Relaxed structures: VCrPd6

One point defect at a time was put into VCrPd6: Cr vacancy; Cr-on-Pd antisite (next to 4 Cr and 8 Pd); C interstitial. The perfect cell has 32 atoms. Its lattice was held, and the atoms relaxed.

VCrPd6 (P4/mmm), spin-polarized, relaxed in PBEsol:
{"group": "P4/mmm", "cell": {"a": 3.841, "c": 7.671}, "sites": [["Cr", "1b", 0, 0, 0.5], ["Pd", "1c", 0.5, 0.5, 0], ["Pd", "1d", 0.5, 0.5, 0.5], ["Pd", "4i", 0, 0.5, 0.2442], ["V", "1a", 0, 0, 0]]}

A neutral Cr vacancy in VCrPd6 (P4/mmm), 32-atom cell, spin-polarized, relaxed in PBEsol:
{"group": "I4/mmm", "cell": {"a": 7.681, "c": 15.343}, "sites": [["Cr", "2b", 0, 0, 0.5], ["Cr", "4c", 0, 0.5, 0], ["Pd", "8f", 0.25, 0.25, 0.25], ["Pd", "8h", 0.2471, 0.2471, 0.5], ["Pd", "16n", 0, 0.2503, 0.1269], ["Pd", "16n", 0, 0.2504, 0.3717], ["V", "4d", 0, 0.5, 0.25], ["V", "4e", 0, 0, 0.2475]]}

A neutral Cr-on-Pd antisite (next to 4 Cr and 8 Pd) in VCrPd6 (P4/mmm), 32-atom cell, spin-polarized, relaxed in PBEsol:
{"group": "I4/mmm", "cell": {"a": 7.681, "c": 15.343}, "sites": [["Cr", "2b", 0, 0, 0.5], ["Cr", "8h", 0.243, 0.243, 0], ["Pd", "2a", 0, 0, 0], ["Pd", "4c", 0, 0.5, 0], ["Pd", "4d", 0, 0.5, 0.25], ["Pd", "4e", 0, 0, 0.2522], ["Pd", "16n", 0, 0.249, 0.3761], ["Pd", "16n", 0, 0.2499, 0.1285], ["V", "8f", 0.25, 0.25, 0.25]]}

A neutral C interstitial in VCrPd6 (P4/mmm), 32-atom cell, spin-polarized, relaxed in PBEsol:
{"group": "Immm", "cell": {"a": 7.681, "b": 7.681, "c": 15.343}, "sites": [["C", "2b", 0, 0.5, 0.5], ["Cr", "4g", 0, 0.2562, 0], ["Cr", "4h", 0, 0.2418, 0.5], ["Pd", "4e", 0.2378, 0, 0], ["Pd", "4f", 0.2494, 0.5, 0], ["Pd", "4i", 0, 0, 0.1279], ["Pd", "4i", 0, 0, 0.3724], ["Pd", "4j", 0, 0.5, 0.1287], ["Pd", "4j", 0, 0.5, 0.368], ["Pd", "8m", 0.2483, 0, 0.25], ["Pd", "16o", 0.2485, 0.2518, 0.1284], ["V", "8l", 0, 0.2465, 0.2493]]}
